Relaxed structures: MgY3Ir2RhZn2

Films of MgY3Ir2RhZn2 with (010) faces were cut to different thicknesses. Each has the bulk's composition, and bare surfaces. Indices refer to the conventional cell of the ordered crystal (Amm2). On the hexagonal axes of the simpler crystal in which Mg and Zn aren't told apart, (010) is of the type {10-10}. The in-plane lattice was held at the bulk's, and all atoms relaxed.

The (010) surface of MgY3Ir2RhZn2 (Amm2), 6.2 Å film, relaxed in r2SCAN:
9
Lattice="3.9328 0 0 0 7.1273 0 0 0 18.1657" pbc="T T F"
Y 0 6.173 6.624
Ir 1.966 4.33 7.092
Zn 1.966 1.672 7.631
Rh 0 0.775 9.083
Y 0 3.686 9.083
Mg 1.966 6.133 9.083
Zn 1.966 1.672 10.535
Ir 1.966 4.33 11.074
Y 0 6.173 11.541

The (010) surface of MgY3Ir2RhZn2 (Amm2), 6.2 Å film, relaxed in PBEsol:
9
Lattice="3.8985 0 0 0 7.0812 0 0 0 18.1657" pbc="T T F"
Y 0 6.134 6.644
Ir 1.949 4.299 7.103
Zn 1.949 1.668 7.628
Rh 0 0.77 9.083
Y 0 3.653 9.083
Mg 1.949 6.09 9.083
Zn 1.949 1.668 10.537
Ir 1.949 4.299 11.063
Y 0 6.134 11.522

The (010) surface of MgY3Ir2RhZn2 (Amm2), 12.3 Å film, relaxed in r2SCAN:
18
Lattice="3.9328 0 0 0 7.1273 0 0 0 24.3177" pbc="T T F"
Y 0 6.131 6.593
Ir 1.966 4.324 7.131
Zn 1.966 1.693 7.573
Rh 0 0.785 8.907
Y 0 3.62 9.073
Mg 1.966 6.148 9.088
Zn 1.966 1.576 10.571
Ir 1.966 4.274 11.179
Y 0 6.391 11.639
Y 0 2.828 12.679
Ir 1.966 0.71 13.138
Zn 1.966 5.139 13.747
Y 0 0.057 15.245
Mg 1.966 2.585 15.23
Rh 0 4.348 15.41
Zn 1.966 5.257 16.745
Ir 1.966 0.76 17.186
Y 0 2.568 17.725

The (010) surface of MgY3Ir2RhZn2 (Amm2), 12.3 Å film, relaxed in PBEsol:
18
Lattice="3.8985 0 0 0 7.0812 0 0 0 24.3177" pbc="T T F"
Y 0 6.106 6.647
Ir 1.949 4.298 7.17
Zn 1.949 1.692 7.59
Rh 0 0.78 8.939
Y 0 3.591 9.097
Mg 1.949 6.101 9.127
Zn 1.949 1.565 10.582
Ir 1.949 4.239 11.191
Y 0 6.345 11.651
Y 0 2.804 12.667
Ir 1.949 0.699 13.127
Zn 1.949 5.105 13.736
Y 0 0.05 15.221
Mg 1.949 2.56 15.191
Rh 0 4.32 15.378
Zn 1.949 5.232 16.728
Ir 1.949 0.758 17.148
Y 0 2.565 17.671

The (010) surface of MgY3Ir2RhZn2 (Amm2), 18.5 Å film, relaxed in r2SCAN:
27
Lattice="3.9328 0 0 0 7.1273 0 0 0 30.4697" pbc="T T F"
Y 0 6.131 6.573
Ir 1.966 4.321 7.11
Zn 1.966 1.685 7.561
Rh 0 0.779 8.904
Y 0 3.617 9.051
Mg 1.966 6.146 9.064
Zn 1.966 1.571 10.543
Ir 1.966 4.269 11.141
Y 0 6.398 11.622
Y 0 2.814 12.639
Ir 1.966 0.723 13.162
Zn 1.966 5.141 13.689
Mg 1.966 2.581 15.235
Rh 0 4.366 15.235
Y 0 7.125 15.235
Zn 1.966 5.141 16.78
Ir 1.966 0.723 17.308
Y 0 2.814 17.831
Y 0 6.398 18.848
Ir 1.966 4.269 19.329
Zn 1.966 1.571 19.927
Y 0 3.617 21.419
Mg 1.966 6.146 21.405
Rh 0 0.779 21.566
Zn 1.966 1.685 22.909
Ir 1.966 4.321 23.36
Y 0 6.131 23.896

The (010) surface of MgY3Ir2RhZn2 (Amm2), 18.5 Å film, relaxed in PBEsol:
27
Lattice="3.8985 0 0 0 7.0812 0 0 0 30.4697" pbc="T T F"
Y 0 6.106 6.653
Ir 1.949 4.297 7.174
Zn 1.949 1.686 7.603
Rh 0 0.776 8.96
Y 0 3.587 9.101
Mg 1.949 6.1 9.129
Zn 1.949 1.562 10.585
Ir 1.949 4.234 11.177
Y 0 6.352 11.657
Y 0 2.795 12.661
Ir 1.949 0.713 13.173
Zn 1.949 5.113 13.7
Mg 1.949 2.552 15.235
Rh 0 4.337 15.235
Y 0 7.074 15.235
Zn 1.949 5.113 16.769
Ir 1.949 0.713 17.296
Y 0 2.795 17.808
Y 0 6.352 18.813
Ir 1.949 4.234 19.293
Zn 1.949 1.562 19.885
Mg 1.949 6.1 21.341
Y 0 3.587 21.369
Rh 0 0.776 21.51
Zn 1.949 1.686 22.866
Ir 1.949 4.297 23.295
Y 0 6.106 23.816
